LaV4Ag3O12 (C2/m)

The starting structure is that of SmMn4Cu3O12 (Im-3), with Mn replaced by V, Cu replaced by Ag, and Sm replaced by La.

VASP relaxed the atoms and the lattice in PBE+U, with PBE PAW potentials (O, V_pv, Ag, La), a 520 eV cutoff, Gaussian smearing of 0.05 eV, U = 3.25 eV on V d and 4×4×4 k-points along the computed cell's own vectors. r2SCAN was run once at that geometry, with no U, from the same starting spins. The spins are collinear and spin–orbit coupling is left out, so no moment has an orbital part. An atom's moment is the part within a sphere round it, so the atoms' moments needn't add up to the cell's. In a test, such moments on V to Ni lay typically 0.2 to 0.4 μB from measured ordered moments. In a test, a search of spin orders like the one below ended with antiparallel spins for three in four known antiferromagnets, and with parallel ones for seven in eight ferromagnets.

Computing times, on virtual CPUs of a shared Intel Xeon server
Method | k-points | Work | Runs | Total CPU time
PBE+U (VASP) | 4×4×4 | 1 cell of 20 atoms, relaxed | 16 | 28 h
r2SCAN (VASP) | 4×4×4 | 1 cell of 20 atoms, fixed geometry | 1 | 88 min
A total includes any relaxation, mostly from another method's geometry, and further runs for band edges, spin states, other properties or references, whose cells and meshes can differ.

A machine-learned potential finds that the relaxed structure, once disturbed, distorts and gains about 6 meV per atom or more. In a metal, r2SCAN tends to overstate moments. The PBE+U formation energy is against the pure elements, each relaxed by the same method but with no U on V. It includes the fitted corrections of Wang et al. (2021) that the Materials Project uses: −0.687 eV for each O and −1.700 eV for each V. In a test on known compounds, such values lay typically 0.05 eV per atom from measured enthalpies, and over 0.18 in one case of ten. It doesn't show whether the crystal is stable against other compounds.

Net spin moment of the 20-atom cell: PBE+U gives 0.16 μB, r2SCAN gives 0.05 μB
Formation energy: PBE+U gives −2.079 eV/atom
Volume: PBE+U gives 11.32 Å³ per atom

In PBE+U the state given has antiparallel spins that don't cancel, and no gap or one of under 0.1 eV. Its spins started with sizes of 3 μB on V. The crystal was first relaxed from a start with parallel spins, and two other patterns of signs were then tried at that geometry. The lower lay 3 meV per atom of V below the first state, so it was relaxed in its turn and is the one given. The first had parallel spins, with a net moment of 2.00 μB for this cell. So small a difference leaves the true order open. The relaxation kept the symmetry of the atoms and their starting spins. Any distortions of under 0.02 Å were then averaged out. The crystal started in the space group Im-3 and ended in C2/m. That change may belong to this one state at 0 K, and need not be seen in a sample.

The crystal is monoclinic (C2/m). Its 20-atom cell in JSON:
{"lattice_angstrom": [[-3.9163, 3.8364, 3.7837], [3.9163, -3.8185, 3.7658], [3.9163, 3.8185, -3.7658]], "species": ["O", "O", "O", "O", "O", "O", "O", "O", "O", "O", "O", "O", "V", "V", "V", "V", "Ag", "Ag", "Ag", "La"], "fractional": [[0.806, 0.0766, 0.29], [0.4828, 0.2927, 0.1901], [0.2835, 0.2049, 0.4698], [0.194, 0.4841, 0.2706], [0.7165, 0.7951, 0.5302], [0.7165, 0.1864, 0.9215], [0.5172, 0.7073, 0.8099], [0.194, 0.9234, 0.71], [0.2835, 0.8136, 0.0785], [0.806, 0.5159, 0.7294], [0.0993, 0.2908, 0.8085], [0.9007, 0.7092, 0.1915], [0.5, 0.5, 0.5], [0.5, 0.0, 0.0], [0.0, 0.0, 0.5], [0.0, 0.5, 0.0], [0.0, 0.5, 0.5], [0.5, 0.5, 0.0], [0.5, 0.0, 0.5], [0.0, 0.0, 0.0]]}

Spin moments in μB, in the same order of atoms:
PBE+U: 0.00 0.03 −0.04 0.00 −0.04 −0.04 0.03 0.00 −0.04 0.00 0.05 0.05 1.00 1.00 −0.96 −0.96 −0.09 0.14 −0.02 0.00
r2SCAN: 0.03 −0.02 −0.04 0.03 −0.04 −0.04 −0.02 0.03 −0.04 0.03 0.04 0.04 0.78 0.78 −0.76 −0.76 0.01 0.05 −0.04 0.00